Ru2Te (P63/mmc)

This crystal was modelled from Pt2Te (P63/mmc) by replacing Pt by Ru.

Our DFT code relaxed the cell in r2SCAN, with our DFT code's soft PAW datasets, plane waves to 500 eV, Gaussian smearing of 0.1 eV. A copy was also relaxed with the hybrid HSE06 (our DFT code), PBEsol (our DFT code) and the machine-learned potential SevenNet-l3i5.

Computing times, on virtual CPUs of a shared AMD EPYC server
Method | k-points | One run
r2SCAN (our DFT code) | 12×12×5 | 32 s on 1 CPU
PBEsol (our DFT code) | 12×12×5 | 26 s on 1 CPU
MS2 (VASP) | 12×12×5 | not given
MS0 (VASP) | 12×12×5 | not given
HSE06 (our DFT code) | 10×10×4 | 36 s on 6 CPUs
SevenNet-l3i5 | n/a | under 1 s on 1 CPU
PBEsol+DMFT (w2dynamics) | 14×14×8 | not given
One run is the wall time to compute the 6-atom cell from scratch, at fixed geometry with those k-points, plus any analysis of its bands, orbitals and charges, which differs between methods. DMFT's k-points and times are for primitive cells, which can have fewer atoms, and one run covers its bands and all the iterations of its loop.

The cell's proportions changed by 25% as it relaxed. HSE06 tends to make a metal's bands too wide and its moments too large, so a GGA is often nearer to measurement. The density of states is a broadened average over interpolated bands, and can be 20% or more from the value at the Fermi level itself.

The crystal is hexagonal (P63/mmc). Its primitive cell in fractional coordinates:
a, b, c = 4.08, 4.08, 7.364 Å; α, β, γ = 90°, 90°, 120°
Te 0 0 0.25
Te 0 0 0.75
Ru 0.3333 0.6667 0.0656
Ru 0.6667 0.3333 0.9344
Ru 0.6667 0.3333 0.5656
Ru 0.3333 0.6667 0.4344

At 0 K, PBEsol finds no imaginary vibration at the zone centre, though SevenNet-l3i5 finds a vibration that is very soft or unstable. In r2SCAN it is unstable against its elements.

Formation energy (eV/atom): r2SCAN gives 0.382, HSE06 gives 0.340, PBEsol gives 0.375, SevenNet-l3i5 gives 0.227
Volume per atom (Å³): r2SCAN gives 17.69, HSE06 gives 17.24, PBEsol gives 17.31, SevenNet-l3i5 gives 18.50
Bulk modulus (GPa): r2SCAN gives 183, HSE06 gives 199, PBEsol gives 193, SevenNet-l3i5 gives 152
Density of states at E_F (states/eV per atom): r2SCAN gives 0.94, HSE06 gives 0.77, PBEsol gives 0.95
Shear modulus (GPa): r2SCAN gives 51, HSE06 gives 53, PBEsol gives 54, SevenNet-l3i5 gives 23
Debye temperature from elasticity (K): r2SCAN gives 286, HSE06 gives 291, PBEsol gives 293, SevenNet-l3i5 gives 194

It has no band gap in r2SCAN, and the states at the Fermi level are mainly Ru d. It has none in HSE06 either. Dynamical mean-field theory (PBEsol+DMFT in w2dynamics; U = 4.7 eV and J = 0.62 eV on Ru d; a static U of 2 eV on Te p) describes the paramagnet at 600 K. Such results depend on U and J, and some true Mott insulators stay metals. The paramagnet is a Fermi liquid. It has a mass enhancement of 1.3 and no large unscreened d moment.